Relaxed structures: MoSe2

The amount of Fe in a sheet of MoSe2 was varied, by putting it in place of one Mo atom in cells of 36, 21 and 12 atoms. In each cell the atoms and the in-plane lattice relaxed.

Fe substituting for Mo in a sheet of MoSe2, 8.33% Fe, spin-polarized, relaxed in PBE (GPAW):
36
Lattice="-5.7476 9.955 0 -5.7476 -9.955 0 0 0 16.3547" pbc="T T F"
Se -3.834 -6.636 6.497
Se -6.703 -4.979 6.497
Se -3.837 -3.327 6.504
Se -6.705 -1.657 6.497
Se -9.569 0 6.504
Se -6.705 1.657 6.497
Se -3.837 3.327 6.504
Se -6.703 4.979 6.497
Se -3.834 6.636 6.497
Se -0.996 -1.593 6.588
Se -3.756 0 6.588
Se -0.996 1.593 6.588
Mo -7.678 -6.602 8.177
Mo -4.796 -4.988 8.177
Mo -7.663 -3.318 8.177
Mo -10.499 -1.664 8.177
Mo -4.812 -1.69 8.177
Mo -7.652 0 8.177
Fe -1.916 0 8.177
Mo -10.499 1.664 8.177
Mo -4.812 1.69 8.177
Mo -7.663 3.318 8.177
Mo -4.796 4.988 8.177
Mo -7.678 6.602 8.177
Se -0.996 -1.593 9.766
Se -3.756 0 9.766
Se -0.996 1.593 9.766
Se -3.834 -6.636 9.858
Se -6.703 -4.979 9.858
Se -3.837 -3.327 9.851
Se -6.705 -1.657 9.858
Se -9.569 0 9.851
Se -6.705 1.657 9.858
Se -3.837 3.327 9.851
Se -6.703 4.979 9.858
Se -3.834 6.636 9.858

Fe substituting for Mo in a sheet of MoSe2, 14.3% Fe, spin-polarized, relaxed in PBE (GPAW):
21
Lattice="-5.7528 6.6428 0 -2.8764 -8.3035 0 0 0 16.3547" pbc="T T F"
Se -3.831 -3.323 6.485
Se -6.712 -1.656 6.485
Se -6.712 1.661 6.467
Se -3.839 3.318 6.485
Se -3.866 -6.698 6.605
Se -0.992 -1.606 6.605
Se -3.772 0.001 6.605
Mo -4.818 -4.929 8.177
Mo -1.941 -3.385 8.177
Mo -4.828 -1.708 8.177
Mo -7.604 0.011 8.177
Fe -1.918 0 8.177
Mo -4.837 1.713 8.177
Mo -4.736 4.976 8.177
Se -3.866 -6.698 9.75
Se -0.992 -1.606 9.75
Se -3.772 0.001 9.75
Se -3.831 -3.323 9.87
Se -6.712 -1.656 9.87
Se -6.712 1.661 9.888
Se -3.839 3.318 9.87

Fe substituting for Mo in a sheet of MoSe2, 25% Fe, spin-polarized, relaxed in PBE (GPAW):
12
Lattice="0 6.6529 0 -5.7615 -3.3264 0 0 0 16.3547" pbc="T T F"
Se -3.841 3.326 6.491
Se -3.798 0 6.562
Se -0.982 1.626 6.562
Se -0.982 5.027 6.562
Mo -4.79 -1.684 8.177
Fe -1.921 0 8.177
Mo -4.79 1.684 8.177
Mo -1.944 3.326 8.177
Se -3.798 0 9.792
Se -0.982 1.626 9.792
Se -0.982 5.027 9.792
Se -3.841 3.326 9.864
